Computed properties of PbH3BCl5NSi (P21/m)

PbH3BCl5NSi was modelled from CH3BCl5NSi (P21/m) by replacing C by Pb.

Method
Structure relaxed by r2SCAN+D3(BJ) in our DFT code. Also run on that structure: the hybrid HSE06+D3(BJ) (our DFT code). Relaxed separately: rVV10 (our DFT code).

Computing times, on virtual CPUs of a shared AMD EPYC server
Method | k-points | One run
r2SCAN+D3(BJ) (our DFT code) | 3×3×2 | 98 s on 1 CPU
r2SCAN+D3(BJ) (VASP) | 3×3×2 | not given
rVV10 (our DFT code) | 3×3×2 | 46 s on 1 CPU
r2SCAN+rVV10 (our DFT code) | 3×3×2 | 1.7 min on 8 CPUs
B3LYP (our DFT code) | 2×2×1 | 68 s on 1 CPU
HSE06+D3(BJ) (our DFT code) | 3×3×2 | 2.6 min on 2 CPUs
One run is the wall time to compute the 24-atom cell from scratch, at fixed geometry with those k-points, plus any analysis of its bands, orbitals and charges, which differs between methods. Semilocal runs correct the energies, forces and stresses of HSE06+D3(BJ) (our DFT code) for a coarse k-mesh, and a single run's time leaves them out.

An atom moved by 0.9 Å as the cell relaxed, so its bonds may not be those that it was built with. Spin-orbit coupling is left out of the properties listed below, though the crystal holds Pb. The HSE06+D3(BJ) k-mesh is coarse, which can put its gap about 0.05 eV off.

Structure
The crystal is monoclinic, P21/m (No. 11), with a = 7.738 Å, b = 6.990 Å, c = 9.488 Å, β = 91.4°. Its sites are H 2e (0.264, 3/4, 0.065), 4f (0.231, 0.536, 0.332); B 2e (0.376, 1/4, 0.575); Pb 2e (0.276, 3/4, 0.248); N 2e (0.430, 1/4, 0.716); Si 2e (0.285, 1/4, 0.847); Cl 2e (0.400, 1/4, 0.043), 4f (0.130, 0.013, 0.841), 2e (0.154, 1/4, 0.518), 2e (0.525, 1/4, 0.434).

Stability
At 0 K, rVV10 finds a vibration that is very soft or unstable.

Properties
Property | Method and value
Band gap (eV) | r2SCAN+D3(BJ) gives 4.99, HSE06+D3(BJ) gives 5.79, rVV10 gives 4.10
Formation energy (eV/atom) | r2SCAN+D3(BJ) gives −0.698, rVV10 gives −0.626
Volume per atom (Å³) | r2SCAN+D3(BJ) gives 21.38, rVV10 gives 20.97
Harmonic-mean electron mass (m_e) | r2SCAN+D3(BJ) gives 1.108, HSE06+D3(BJ) gives 0.860

In r2SCAN+D3(BJ) the gap is indirect; the valence edge is mainly Cl p and N p. Local-orbital LDA in the program CP2K disagrees on the harmonic-mean electron mass, giving 1.958 m_e. The machine-learned potential MACE-MPA-0+D3(BJ) has no result, as it relaxes the crystal to another structure.